Relaxed structures: ThP

In ThP, a fraction x of the P atoms was replaced by As. Every composition used one cell of 8 atoms with 4 of these sites, and the atoms and the lattice relaxed.

ThP (Pm-3m), relaxed in LDA (VASP):
{"group": "Pm-3m", "cell": {"a": 3.496}, "sites": [["P", "1a", 0, 0, 0], ["Th", "1b", 0.5, 0.5, 0.5]]}

ThP (Pm-3m), relaxed in r2SCAN+D4 (our DFT code):
{"group": "Pm-3m", "cell": {"a": 3.545}, "sites": [["P", "1a", 0, 0, 0], ["Th", "1b", 0.5, 0.5, 0.5]]}

Th4AsP3 (Im-3m), relaxed in PBEsol (our DFT code):
{"group": "Im-3m", "cell": {"a": 7.065}, "sites": [["As", "2a", 0, 0, 0], ["P", "6b", 0, 0, 0.5], ["Th", "8c", 0.25, 0.25, 0.25]]}

Th2AsP (P4/mmm), relaxed in r2SCAN (our DFT code):
{"group": "P4/mmm", "cell": {"a": 5.099, "c": 3.607}, "sites": [["As", "1c", 0.5, 0.5, 0], ["P", "1a", 0, 0, 0], ["Th", "2e", 0, 0.5, 0.5]]}

Th2AsP (P4/mmm), relaxed in PBEsol (our DFT code):
{"group": "P4/mmm", "cell": {"a": 5.029, "c": 3.558}, "sites": [["As", "1c", 0.5, 0.5, 0], ["P", "1a", 0, 0, 0], ["Th", "2e", 0, 0.5, 0.5]]}

Th2AsP (P4/mmm), relaxed in LDA (VASP):
{"group": "P4/mmm", "cell": {"a": 5.012, "c": 3.545}, "sites": [["As", "1c", 0.5, 0.5, 0], ["P", "1a", 0, 0, 0], ["Th", "2e", 0, 0.5, 0.5]]}

Th2AsP (P4/mmm), relaxed in r2SCAN+D4 (our DFT code):
{"group": "P4/mmm", "cell": {"a": 5.081, "c": 3.594}, "sites": [["As", "1c", 0.5, 0.5, 0], ["P", "1a", 0, 0, 0], ["Th", "2e", 0, 0.5, 0.5]]}

Th4As3P (Im-3m), relaxed in PBEsol (our DFT code):
{"group": "Im-3m", "cell": {"a": 7.16}, "sites": [["As", "6b", 0, 0, 0.5], ["P", "2a", 0, 0, 0], ["Th", "8c", 0.25, 0.25, 0.25]]}

ThAs (Pm-3m), relaxed in r2SCAN+D4 (our DFT code):
{"group": "Pm-3m", "cell": {"a": 3.638}, "sites": [["As", "1a", 0, 0, 0], ["Th", "1b", 0.5, 0.5, 0.5]]}
